Orthorhombic HfVB4 from first principles

HfVB4 was modelled from VB2 (P6/mmm) by making a 2 + 2 superlattice of V and Hf (10-10) planes.

Structure relaxed by r2SCAN in our DFT code. Relaxed separately: PBEsol (our DFT code).

Computing times, on virtual CPUs of a shared AMD EPYC server
Method | k-points | One run
r2SCAN (our DFT code) | 11×11×3 | 56 s on 1 CPU
PBEsol (our DFT code) | 11×11×3 | 35 s on 1 CPU
TPSS (VASP) | 11×11×3 | not given
v2-sregTM (VASP) | 11×11×3 | not given
HSE06 (our DFT code) | 10×10×3 | 83 s on 4 CPUs
PBEsol+DMFT (w2dynamics) | 12×10×4 | not given
One run is the wall time to compute the 12-atom cell from scratch, at fixed geometry with those k-points, plus any analysis of its bands, orbitals and charges, which differs between methods. DMFT's k-points and times are for primitive cells, which can have fewer atoms, and one run covers its bands and all the iterations of its loop.

The resistivity is only the part that phonons cause in a perfect, ordered crystal, by the Boltzmann equation with harmonic phonons and no thermal expansion. In tests, half of 74 compounds measured 1.1 to 2 times r2SCAN's value, or 1.2 to 2.1 times PBEsol's, in part from their defects. A quarter measured more, carbides often several times as much, and a few about a third less than was computed. Spin-orbit coupling is left out, and can matter with Hf: in tests with Ta, W, Re, Ir and Pt, leaving it out put the resistivity 4 to 36% low. The mean over directions is the inverse of the mean conductivity, and is near a polycrystal's value.

The crystal is orthorhombic (Pmma). Its primitive cell in POSCAR format:
HfVB4
1.0
3.0724 0 0
0 3.2895 0
0 0 10.5692
B Hf V
8 2 2
Direct
0.5 0.5 0.082
0.5 0.5 0.5857
0 0.5 0.3433
0 0.5 0.8246
0 0.5 0.168
0 0.5 0.6643
0.5 0.5 0.4254
0.5 0.5 0.9067
0 0 0.994
0.5 0 0.256
0 0 0.5067
0.5 0 0.7433

Formation energy (eV/atom): r2SCAN gives −0.840, PBEsol gives −0.859
Volume per atom (Å³): r2SCAN gives 8.90, PBEsol gives 8.77
Resistivity from phonons at 300 K (mean over directions), in μΩ cm: r2SCAN gives 30.76, PBEsol gives 25.36
Bulk modulus (GPa): PBEsol gives 271

It has no band gap in r2SCAN, and the states at the Fermi level are mainly V d. It has none in HSE06 either. Dynamical mean-field theory (PBEsol+DMFT in w2dynamics; U = 4.9 eV and J = 0.64 eV on V d) describes the paramagnet at 600 K. Such results depend on U and J. The paramagnet is a Fermi liquid. It has a mass enhancement of 1.3 and no large unscreened d moment.

At 0 K, r2SCAN finds no imaginary vibration in a supercell of 384 atoms.